Relaxed structures: TlInTiF6

One point defect at a time was put into TlInTiF6: F vacancy (site 1 of 4); F vacancy (site 3 of 4). The perfect cell has 36 atoms. Its lattice was held, and the atoms relaxed.

TlInTiF6 (Cm), relaxed in PBEsol:
{"group": "Cm", "cell": {"a": 9.721, "b": 6.039, "c": 4.966, "beta": 92.38}, "sites": [["F", "2a", 0.0269, 0.5, 0.0264], ["F", "2a", 0.2775, 0.5, 0.6175], ["F", "4b", 0.0423, 0.2833, 0.4846], ["F", "4b", 0.2542, 0.2746, 0.1659], ["In", "2a", 0.3364, 0, 0.6432], ["Ti", "2a", 0.1548, 0.5, 0.3231], ["Tl", "2a", 0.0038, 0, 0.988]]}

A neutral F vacancy (site 1 of 4) in TlInTiF6 (Cm), 36-atom cell, spin-polarized, relaxed in r2SCAN:
35
Lattice="-0.2086 6.1915 4.9282 -0.2086 -6.1915 4.9282 9.6706 0 0.0198" pbc="T T T"
Ti 6.547 0 1.716
F 5.085 -1.257 2.003
F 5.085 1.257 2.003
F 0.221 -1.751 2.436
F 0.221 1.751 2.436
In 3.232 0 2.919
F 2.484 -3.005 3.186
F 7.598 0 3.16
F 2.484 3.005 3.186
In 7.816 -3.258 3.565
In 7.816 3.258 3.565
Tl 0.118 0 4.761
F 5.024 0 4.83
Tl 4.505 -3.051 4.987
Tl 4.505 3.051 4.987
F 0 -2.971 5.151
F 0 2.971 5.151
F 7.074 -4.858 5.5
F 7.074 4.858 5.5
F 7.141 -1.381 5.646
F 7.141 1.381 5.646
F 2.163 -4.383 5.799
F 2.163 4.383 5.799
F 2.201 -1.642 6.01
F 2.201 1.642 6.01
Ti 6.159 0 6.36
Ti 1.112 -3.091 6.684
Ti 1.112 3.091 6.684
F 4.939 -1.28 7.137
F 4.939 1.28 7.137
F 0.031 -1.787 7.542
F 0.031 1.787 7.542
In 2.924 0 7.797
F 7.194 0 7.88
Tl -0.173 0 9.791

A neutral F vacancy (site 1 of 4) in TlInTiF6 (Cm), 36-atom cell, spin-polarized, relaxed in PBEsol:
35
Lattice="-0.2128 6.0389 4.9614 -0.2128 -6.0389 4.9614 9.7212 0 0.0137" pbc="T T T"
Ti 6.536 0 1.739
F 5.134 -1.247 2.033
F 5.134 1.247 2.033
F 0.227 -1.672 2.474
F 0.227 1.672 2.474
In 3.101 0 2.885
F 2.509 -2.948 3.183
F 7.545 0 3.195
F 2.509 2.948 3.183
In 7.904 -3.212 3.491
In 7.904 3.212 3.491
Tl 0.073 0 4.845
Tl 4.511 -2.908 4.984
F 5.006 0 4.96
Tl 4.511 2.908 4.984
F 0.041 -2.976 5.161
F 0.041 2.976 5.161
F 7.057 -4.739 5.6
F 7.057 4.739 5.6
F 7.158 -1.379 5.723
F 7.158 1.379 5.723
F 2.195 -4.398 5.88
F 2.195 4.398 5.88
F 2.229 -1.61 5.981
F 2.229 1.61 5.981
Ti 6.17 0 6.455
Ti 1.131 -3.037 6.705
Ti 1.131 3.037 6.705
F 4.982 -1.296 7.257
F 4.982 1.296 7.257
F 0.046 -1.691 7.515
F 0.046 1.691 7.515
In 2.911 0 7.81
F 7.231 0 7.977
Tl -0.098 0 9.792

A neutral F vacancy (site 3 of 4) in TlInTiF6 (Cm), 36-atom cell, spin-polarized, relaxed in r2SCAN:
35
Lattice="-0.2086 6.1915 4.9282 -0.2086 -6.1915 4.9282 9.6706 0 0.0198" pbc="T T T"
Ti 6.553 0.051 1.65
F 5.074 -1.192 1.876
F 5.102 1.321 1.972
F 0.226 -1.716 2.372
F 0.212 1.781 2.376
In 3.232 0.06 2.835
F 2.474 -2.974 3.124
F 7.594 0.029 3.102
F 2.476 3.049 3.13
In 7.801 -3.211 3.514
In 7.815 3.308 3.504
Tl 0.119 0.038 4.696
F 5.03 0.019 4.763
Tl 4.484 -3.012 4.932
Tl 4.514 3.078 4.906
F -0.001 -2.945 5.083
F 0.001 3.011 5.085
F 7.065 -4.806 5.426
F 7.118 4.91 5.451
F 7.146 -1.353 5.591
F 7.144 1.411 5.583
F 2.17 -4.355 5.75
F 2.159 4.414 5.737
F 2.198 -1.603 5.947
F 2.193 1.684 5.944
Ti 6.159 0.032 6.295
Ti 1.104 -3.056 6.624
Ti 1.11 3.127 6.619
F 4.937 -1.248 7.077
F 4.935 1.312 7.063
F 0.016 -1.748 7.477
F 0.027 1.826 7.467
In 2.925 0.019 7.732
F 7.186 0.035 7.822
Tl -0.181 0.045 9.723

A neutral F vacancy (site 3 of 4) in TlInTiF6 (Cm), 36-atom cell, spin-polarized, relaxed in PBEsol:
35
Lattice="-0.2128 6.0389 4.9614 -0.2128 -6.0389 4.9614 9.7212 0 0.0137" pbc="T T T"
Ti 6.543 0.107 1.65
F 5.09 -1.071 1.654
F 5.21 1.377 2.197
F 0.262 -1.653 2.433
F 0.205 1.683 2.389
In 3.095 0.054 2.78
F 2.553 -2.931 3.094
F 7.507 0.05 3.143
F 2.469 2.974 3.134
In 7.944 -3.097 3.326
In 7.868 3.295 3.522
Tl 0.05 0.051 4.778
Tl 4.524 2.867 4.823
F 4.99 -0.015 4.937
Tl 4.492 -2.887 4.988
F 0.04 -2.961 5.085
F 0.041 3 5.104
F 6.867 -4.673 5.396
F 7.134 -1.382 5.669
F 7.171 1.373 5.698
F 7.278 4.829 5.67
F 2.207 -4.362 5.839
F 2.181 4.438 5.791
F 2.199 -1.576 5.933
F 2.241 1.638 5.891
Ti 6.166 0 6.42
Ti 1.097 -3.004 6.646
Ti 1.161 3.066 6.628
F 4.972 -1.286 7.241
F 4.994 1.307 7.212
F 0.066 1.72 7.437
F 0.008 -1.673 7.455
In 2.907 0.043 7.752
F 7.234 -0.043 7.937
Tl -0.092 0.05 9.711
